Relaxed structures: Zr4Au4AlGa3

A uniaxial stress strained Zr4Au4AlGa3 along [001]. Positive strain is tensile. The atoms and the rest of the lattice relaxed, so that the only stress is the imposed one.

Zr4Au4AlGa3 (P-43m), relaxed in LDA+SOC (our DFT code):
{"group": "P-43m", "cell": {"a": 6.175}, "sites": [["Al", "1b", 0.5, 0.5, 0.5], ["Au", "4e", 0.2516, 0.2516, 0.2516], ["Ga", "3d", 0, 0, 0.5], ["Zr", "1a", 0, 0, 0], ["Zr", "3c", 0, 0.5, 0.5]]}

Zr4Au4AlGa3 (P-43m), relaxed in r2SCAN+SOC (our DFT code):
{"group": "P-43m", "cell": {"a": 6.263}, "sites": [["Al", "1b", 0.5, 0.5, 0.5], ["Au", "4e", 0.2518, 0.2518, 0.2518], ["Ga", "3d", 0, 0, 0.5], ["Zr", "1a", 0, 0, 0], ["Zr", "3c", 0, 0.5, 0.5]]}

Zr4Au4AlGa3 (P-43m), +1% uniaxial strain along [001], relaxed in HSE06 (VASP):
{"group": "P-42m", "cell": {"a": 6.241, "c": 6.325}, "sites": [["Al", "1b", 0.5, 0.5, 0.5], ["Au", "4n", 0.2517, 0.2517, 0.2517], ["Ga", "1c", 0, 0, 0.5], ["Ga", "2e", 0, 0.5, 0], ["Zr", "1a", 0, 0, 0], ["Zr", "1d", 0.5, 0.5, 0], ["Zr", "2f", 0, 0.5, 0.5]]}

Zr4Au4AlGa3 (P-43m), +1% uniaxial strain along [001], relaxed in PBEsol (VASP):
{"group": "P-42m", "cell": {"a": 6.208, "c": 6.292}, "sites": [["Al", "1b", 0.5, 0.5, 0.5], ["Au", "4n", 0.2516, 0.2516, 0.2516], ["Ga", "1c", 0, 0, 0.5], ["Ga", "2e", 0, 0.5, 0], ["Zr", "1a", 0, 0, 0], ["Zr", "1d", 0.5, 0.5, 0], ["Zr", "2f", 0, 0.5, 0.5]]}

Zr4Au4AlGa3 (P-43m), +1% uniaxial strain along [001], relaxed in r2SCAN (VASP):
{"group": "P-42m", "cell": {"a": 6.249, "c": 6.334}, "sites": [["Al", "1b", 0.5, 0.5, 0.5], ["Au", "4n", 0.2519, 0.2519, 0.2519], ["Ga", "1c", 0, 0, 0.5], ["Ga", "2e", 0, 0.5, 0], ["Zr", "1a", 0, 0, 0], ["Zr", "1d", 0.5, 0.5, 0], ["Zr", "2f", 0, 0.5, 0.5]]}

Zr4Au4AlGa3 (P-43m), +1% uniaxial strain along [001], relaxed in LDA+SOC (our DFT code):
{"group": "P-42m", "cell": {"a": 6.153, "c": 6.237}, "sites": [["Al", "1b", 0.5, 0.5, 0.5], ["Au", "4n", 0.2516, 0.2516, 0.2515], ["Ga", "1c", 0, 0, 0.5], ["Ga", "2e", 0, 0.5, 0], ["Zr", "1a", 0, 0, 0], ["Zr", "1d", 0.5, 0.5, 0], ["Zr", "2f", 0, 0.5, 0.5]]}

Zr4Au4AlGa3 (P-43m), +1% uniaxial strain along [001], relaxed in r2SCAN+SOC (our DFT code):
{"group": "P-42m", "cell": {"a": 6.241, "c": 6.326}, "sites": [["Al", "1b", 0.5, 0.5, 0.5], ["Au", "4n", 0.2518, 0.2518, 0.2518], ["Ga", "1c", 0, 0, 0.5], ["Ga", "2e", 0, 0.5, 0], ["Zr", "1a", 0, 0, 0], ["Zr", "1d", 0.5, 0.5, 0], ["Zr", "2f", 0, 0.5, 0.5]]}

Zr4Au4AlGa3 (P-43m), +2% uniaxial strain along [001], relaxed in HSE06 (VASP):
{"group": "P-42m", "cell": {"a": 6.22, "c": 6.387}, "sites": [["Al", "1b", 0.5, 0.5, 0.5], ["Au", "4n", 0.2517, 0.2517, 0.2517], ["Ga", "1c", 0, 0, 0.5], ["Ga", "2e", 0, 0.5, 0], ["Zr", "1a", 0, 0, 0], ["Zr", "1d", 0.5, 0.5, 0], ["Zr", "2f", 0, 0.5, 0.5]]}

Zr4Au4AlGa3 (P-43m), +2% uniaxial strain along [001], relaxed in PBEsol (VASP):
{"group": "P-42m", "cell": {"a": 6.186, "c": 6.355}, "sites": [["Al", "1b", 0.5, 0.5, 0.5], ["Au", "4n", 0.2517, 0.2517, 0.2516], ["Ga", "1c", 0, 0, 0.5], ["Ga", "2e", 0, 0.5, 0], ["Zr", "1a", 0, 0, 0], ["Zr", "1d", 0.5, 0.5, 0], ["Zr", "2f", 0, 0.5, 0.5]]}

Zr4Au4AlGa3 (P-43m), +2% uniaxial strain along [001], relaxed in r2SCAN (VASP):
{"group": "P-42m", "cell": {"a": 6.227, "c": 6.396}, "sites": [["Al", "1b", 0.5, 0.5, 0.5], ["Au", "4n", 0.2519, 0.2519, 0.2519], ["Ga", "1c", 0, 0, 0.5], ["Ga", "2e", 0, 0.5, 0], ["Zr", "1a", 0, 0, 0], ["Zr", "1d", 0.5, 0.5, 0], ["Zr", "2f", 0, 0.5, 0.5]]}

Zr4Au4AlGa3 (P-43m), +2% uniaxial strain along [001], relaxed in LDA+SOC (our DFT code):
{"group": "P-42m", "cell": {"a": 6.131, "c": 6.299}, "sites": [["Al", "1b", 0.5, 0.5, 0.5], ["Au", "4n", 0.2516, 0.2516, 0.2515], ["Ga", "1c", 0, 0, 0.5], ["Ga", "2e", 0, 0.5, 0], ["Zr", "1a", 0, 0, 0], ["Zr", "1d", 0.5, 0.5, 0], ["Zr", "2f", 0, 0.5, 0.5]]}

Zr4Au4AlGa3 (P-43m), +2% uniaxial strain along [001], relaxed in r2SCAN+SOC (our DFT code):
{"group": "P-42m", "cell": {"a": 6.22, "c": 6.388}, "sites": [["Al", "1b", 0.5, 0.5, 0.5], ["Au", "4n", 0.2519, 0.2519, 0.2518], ["Ga", "1c", 0, 0, 0.5], ["Ga", "2e", 0, 0.5, 0], ["Zr", "1a", 0, 0, 0], ["Zr", "1d", 0.5, 0.5, 0], ["Zr", "2f", 0, 0.5, 0.5]]}

Zr4Au4AlGa3 (P-43m), +3% uniaxial strain along [001], relaxed in HSE06 (VASP):
{"group": "P-42m", "cell": {"a": 6.199, "c": 6.45}, "sites": [["Al", "1b", 0.5, 0.5, 0.5], ["Au", "4n", 0.2517, 0.2517, 0.2516], ["Ga", "1c", 0, 0, 0.5], ["Ga", "2e", 0, 0.5, 0], ["Zr", "1a", 0, 0, 0], ["Zr", "1d", 0.5, 0.5, 0], ["Zr", "2f", 0, 0.5, 0.5]]}

Zr4Au4AlGa3 (P-43m), +3% uniaxial strain along [001], relaxed in PBEsol (VASP):
{"group": "P-42m", "cell": {"a": 6.164, "c": 6.417}, "sites": [["Al", "1b", 0.5, 0.5, 0.5], ["Au", "4n", 0.2517, 0.2517, 0.2516], ["Ga", "1c", 0, 0, 0.5], ["Ga", "2e", 0, 0.5, 0], ["Zr", "1a", 0, 0, 0], ["Zr", "1d", 0.5, 0.5, 0], ["Zr", "2f", 0, 0.5, 0.5]]}

Zr4Au4AlGa3 (P-43m), +3% uniaxial strain along [001], relaxed in r2SCAN (VASP):
{"group": "P-42m", "cell": {"a": 6.206, "c": 6.459}, "sites": [["Al", "1b", 0.5, 0.5, 0.5], ["Au", "4n", 0.252, 0.252, 0.2519], ["Ga", "1c", 0, 0, 0.5], ["Ga", "2e", 0, 0.5, 0], ["Zr", "1a", 0, 0, 0], ["Zr", "1d", 0.5, 0.5, 0], ["Zr", "2f", 0, 0.5, 0.5]]}

Zr4Au4AlGa3 (P-43m), +3% uniaxial strain along [001], relaxed in LDA+SOC (our DFT code):
{"group": "P-42m", "cell": {"a": 6.11, "c": 6.36}, "sites": [["Al", "1b", 0.5, 0.5, 0.5], ["Au", "4n", 0.2516, 0.2516, 0.2515], ["Ga", "1c", 0, 0, 0.5], ["Ga", "2e", 0, 0.5, 0], ["Zr", "1a", 0, 0, 0], ["Zr", "1d", 0.5, 0.5, 0], ["Zr", "2f", 0, 0.5, 0.5]]}

Zr4Au4AlGa3 (P-43m), +3% uniaxial strain along [001], relaxed in r2SCAN+SOC (our DFT code):
{"group": "P-42m", "cell": {"a": 6.199, "c": 6.451}, "sites": [["Al", "1b", 0.5, 0.5, 0.5], ["Au", "4n", 0.2519, 0.2519, 0.2518], ["Ga", "1c", 0, 0, 0.5], ["Ga", "2e", 0, 0.5, 0], ["Zr", "1a", 0, 0, 0], ["Zr", "1d", 0.5, 0.5, 0], ["Zr", "2f", 0, 0.5, 0.5]]}

Zr4Au4AlGa3 (P-43m), +3% uniaxial strain along [001], other dimensions held, relaxed in HSE06 (VASP):
{"group": "P-42m", "cell": {"a": 6.262, "c": 6.45}, "sites": [["Al", "1b", 0.5, 0.5, 0.5], ["Au", "4n", 0.2518, 0.2518, 0.2517], ["Ga", "1c", 0, 0, 0.5], ["Ga", "2e", 0, 0.5, 0], ["Zr", "1a", 0, 0, 0], ["Zr", "1d", 0.5, 0.5, 0], ["Zr", "2f", 0, 0.5, 0.5]]}

Zr4Au4AlGa3 (P-43m), +3% uniaxial strain along [001], other dimensions held, relaxed in PBEsol (VASP):
{"group": "P-42m", "cell": {"a": 6.23, "c": 6.417}, "sites": [["Al", "1b", 0.5, 0.5, 0.5], ["Au", "4n", 0.2517, 0.2517, 0.2517], ["Ga", "1c", 0, 0, 0.5], ["Ga", "2e", 0, 0.5, 0], ["Zr", "1a", 0, 0, 0], ["Zr", "1d", 0.5, 0.5, 0], ["Zr", "2f", 0, 0.5, 0.5]]}

Zr4Au4AlGa3 (P-43m), +3% uniaxial strain along [001], other dimensions held, relaxed in r2SCAN (VASP):
{"group": "P-42m", "cell": {"a": 6.271, "c": 6.459}, "sites": [["Al", "1b", 0.5, 0.5, 0.5], ["Au", "4n", 0.252, 0.252, 0.2519], ["Ga", "1c", 0, 0, 0.5], ["Ga", "2e", 0, 0.5, 0], ["Zr", "1a", 0, 0, 0], ["Zr", "1d", 0.5, 0.5, 0], ["Zr", "2f", 0, 0.5, 0.5]]}

Zr4Au4AlGa3 (P-43m), +3% uniaxial strain along [001], other dimensions held, relaxed in LDA+SOC (our DFT code):
{"group": "P-42m", "cell": {"a": 6.175, "c": 6.36}, "sites": [["Al", "1b", 0.5, 0.5, 0.5], ["Au", "4n", 0.2516, 0.2516, 0.2516], ["Ga", "1c", 0, 0, 0.5], ["Ga", "2e", 0, 0.5, 0], ["Zr", "1a", 0, 0, 0], ["Zr", "1d", 0.5, 0.5, 0], ["Zr", "2f", 0, 0.5, 0.5]]}

Zr4Au4AlGa3 (P-43m), +3% uniaxial strain along [001], other dimensions held, relaxed in r2SCAN+SOC (our DFT code):
{"group": "P-42m", "cell": {"a": 6.263, "c": 6.451}, "sites": [["Al", "1b", 0.5, 0.5, 0.5], ["Au", "4n", 0.2519, 0.2519, 0.2519], ["Ga", "1c", 0, 0, 0.5], ["Ga", "2e", 0, 0.5, 0], ["Zr", "1a", 0, 0, 0], ["Zr", "1d", 0.5, 0.5, 0], ["Zr", "2f", 0, 0.5, 0.5]]}
